Relaxed structures: In5P3As2

A uniaxial stress strained In5P3As2 along [001]. Positive strain is tensile. Indices refer to the conventional cell of the ordered crystal (Cm). On the cubic axes of the simpler crystal in which P and As aren't told apart, [001] is of the type <111>. The atoms and the rest of the lattice relaxed, so that the only stress is the imposed one.

In5P3As2 (Cm), -0.5% uniaxial strain along [001], relaxed in r2SCAN:
{"group": "Cm", "cell": {"a": 14.031, "b": 4.24, "c": 10.317, "beta": 119.38}, "sites": [["As", "2a", 0.002, 0, 0.7516], ["As", "2a", 0.1992, 0, 0.5488], ["In", "2a", 0.0003, 0, 0.0056], ["In", "2a", 0.0948, 0.5, 0.3941], ["In", "2a", 0.2064, 0, 0.8083], ["In", "2a", 0.2978, 0.5, 0.1998], ["In", "2a", 0.4009, 0, 0.5938], ["P", "2a", 0.0994, 0.5, 0.1494], ["P", "2a", 0.3025, 0.5, 0.9548], ["P", "2a", 0.3968, 0, 0.3438]]}

In5P3As2 (Cm), -0.5% uniaxial strain along [001], relaxed in PBE:
{"group": "Cm", "cell": {"a": 14.175, "b": 4.284, "c": 10.425, "beta": 119.39}, "sites": [["As", "2a", 0.3008, 0.5, 0.4513], ["As", "2a", 0.4979, 0.5, 0.2483], ["In", "2a", 0.0991, 0.5, 0.4067], ["In", "2a", 0.2023, 0, 0.8002], ["In", "2a", 0.2932, 0.5, 0.1912], ["In", "2a", 0.4056, 0, 0.6063], ["In", "2a", 0.4996, 0.5, 0.9939], ["P", "2a", 0.1034, 0.5, 0.6566], ["P", "2a", 0.1974, 0, 0.0449], ["P", "2a", 0.4006, 0, 0.8506]]}

In5P3As2 (Cm), -1% uniaxial strain along [001], relaxed in r2SCAN:
{"group": "Cm", "cell": {"a": 14.026, "b": 4.245, "c": 10.265, "beta": 119.23}, "sites": [["As", "2a", 0.0021, 0, 0.7513], ["As", "2a", 0.1992, 0, 0.5484], ["In", "2a", 0.0003, 0, 0.006], ["In", "2a", 0.0947, 0.5, 0.3945], ["In", "2a", 0.2065, 0, 0.8086], ["In", "2a", 0.2977, 0.5, 0.2002], ["In", "2a", 0.4009, 0, 0.5942], ["P", "2a", 0.0994, 0.5, 0.1491], ["P", "2a", 0.3025, 0.5, 0.9545], ["P", "2a", 0.3967, 0, 0.3434]]}

In5P3As2 (Cm), -1% uniaxial strain along [001], relaxed in PBE:
{"group": "Cm", "cell": {"a": 14.171, "b": 4.289, "c": 10.373, "beta": 119.24}, "sites": [["As", "2a", 0.0022, 0, 0.7514], ["As", "2a", 0.1991, 0, 0.5483], ["In", "2a", 0.0004, 0, 0.0064], ["In", "2a", 0.0943, 0.5, 0.394], ["In", "2a", 0.2069, 0, 0.8092], ["In", "2a", 0.2976, 0.5, 0.2001], ["In", "2a", 0.4009, 0, 0.5937], ["P", "2a", 0.0993, 0.5, 0.1491], ["P", "2a", 0.3027, 0.5, 0.9548], ["P", "2a", 0.3965, 0, 0.343]]}

In5P3As2 (Cm), -1.5% uniaxial strain along [001], relaxed in r2SCAN:
{"group": "Cm", "cell": {"a": 14.022, "b": 4.25, "c": 10.213, "beta": 119.07}, "sites": [["As", "2a", 0.3008, 0.5, 0.4521], ["As", "2a", 0.4978, 0.5, 0.2491], ["In", "2a", 0.0991, 0.5, 0.4054], ["In", "2a", 0.2023, 0, 0.7995], ["In", "2a", 0.2935, 0.5, 0.191], ["In", "2a", 0.4054, 0, 0.6052], ["In", "2a", 0.4996, 0.5, 0.9937], ["P", "2a", 0.1033, 0.5, 0.657], ["P", "2a", 0.1975, 0, 0.0459], ["P", "2a", 0.4007, 0, 0.8513]]}

In5P3As2 (Cm), -1.5% uniaxial strain along [001], relaxed in PBE:
{"group": "Cm", "cell": {"a": 14.167, "b": 4.294, "c": 10.32, "beta": 119.08}, "sites": [["As", "2a", 0.3009, 0.5, 0.4521], ["As", "2a", 0.4977, 0.5, 0.249], ["In", "2a", 0.099, 0.5, 0.4059], ["In", "2a", 0.2024, 0, 0.7995], ["In", "2a", 0.293, 0.5, 0.1905], ["In", "2a", 0.4057, 0, 0.6056], ["In", "2a", 0.4996, 0.5, 0.9933], ["P", "2a", 0.1035, 0.5, 0.6573], ["P", "2a", 0.1973, 0, 0.0455], ["P", "2a", 0.4007, 0, 0.8513]]}

In5P3As2 (Cm), -1.5% uniaxial strain along [001], other dimensions held, relaxed in r2SCAN:
{"group": "Cm", "cell": {"a": 13.984, "b": 4.235, "c": 10.213, "beta": 119.16}, "sites": [["As", "2a", 0.0022, 0, 0.7511], ["As", "2a", 0.1992, 0, 0.5482], ["In", "2a", 0.0003, 0, 0.0061], ["In", "2a", 0.0947, 0.5, 0.3947], ["In", "2a", 0.2065, 0, 0.8088], ["In", "2a", 0.2977, 0.5, 0.2003], ["In", "2a", 0.4009, 0, 0.5944], ["P", "2a", 0.0993, 0.5, 0.1489], ["P", "2a", 0.3025, 0.5, 0.9543], ["P", "2a", 0.3967, 0, 0.3432]]}

In5P3As2 (Cm), -1.5% uniaxial strain along [001], other dimensions held, relaxed in PBE:
{"group": "Cm", "cell": {"a": 14.13, "b": 4.279, "c": 10.32, "beta": 119.16}, "sites": [["As", "2a", 0.3009, 0.5, 0.4519], ["As", "2a", 0.4977, 0.5, 0.2488], ["In", "2a", 0.099, 0.5, 0.4061], ["In", "2a", 0.2024, 0, 0.7997], ["In", "2a", 0.293, 0.5, 0.1906], ["In", "2a", 0.4057, 0, 0.6058], ["In", "2a", 0.4996, 0.5, 0.9935], ["P", "2a", 0.1035, 0.5, 0.6572], ["P", "2a", 0.1973, 0, 0.0453], ["P", "2a", 0.4007, 0, 0.8511]]}
